Monoclinic Sr2MgPt2Sn3 from first principles

The starting structure is a calculated one from the Open Quantum Materials Database.

Method
Our DFT code relaxed the cell in r2SCAN, with our DFT code's soft PAW datasets, plane waves to 500 eV, Gaussian smearing of 0.1 eV. A copy was also relaxed with PBEsol (our DFT code) and the machine-learned potential PET-OMat-S.

Computing times, on virtual CPUs of a shared AMD EPYC server
Method | k-points | One run
r2SCAN (our DFT code) | 9×9×5 | 2.1 min on 2 CPUs
r2SCAN (VASP) | 9×9×5 | not given
PBEsol (our DFT code) | 9×9×5 | 2.4 min on 1 CPU
r2SCAN+SOC (our DFT code) | 9×9×5 | 2.3 min on 4 CPUs
HSE06 (our DFT code) | 9×9×5 | 2 min on 12 CPUs
PET-OMat-S | n/a | under 1 s on 1 CPU
One run is the wall time to compute the 8-atom cell from scratch, at fixed geometry with those k-points, plus any analysis of its bands, orbitals and charges, which differs between methods.

The density of states is a broadened average over interpolated bands, and can be 20% or more from the value at the Fermi level itself.

Structure
{"space_group": "Cm (No. 8)", "abc_angstrom": [11.562, 4.44, 7.66], "angles": [90, 91.05, 90], "sites": [["Mg", "2a", 0.6071, 0, 0.697], ["Sr", "2a", 0.996, 0, 0.0005], ["Sr", "2a", 0.8753, 0, 0.5042], ["Sn", "2a", 0.5827, 0, 0.3087], ["Sn", "2a", 0.2855, 0, 0.2038], ["Sn", "2a", 0.2805, 0, 0.8055], ["Pt", "2a", 0.7166, 0, 0.013], ["Pt", "2a", 0.1498, 0, 0.4992]]}

Properties
Property | Method and value
Formation energy (eV/atom) | r2SCAN gives −0.809, PBEsol gives −0.776, PET-OMat-S gives −0.758
Volume per atom (Å³) | r2SCAN gives 24.57, PBEsol gives 23.84, PET-OMat-S gives 25.09
Bulk modulus (GPa) | PBEsol gives 60, PET-OMat-S gives 55
Density of states at E_F (states/eV per atom) | r2SCAN gives 0.37, PBEsol gives 0.40
Shear modulus (GPa) | PBEsol gives 33, PET-OMat-S gives 29

It has no band gap in r2SCAN. It has none in HSE06 either.

Stability
At 0 K, PBEsol finds no imaginary vibration at the zone centre.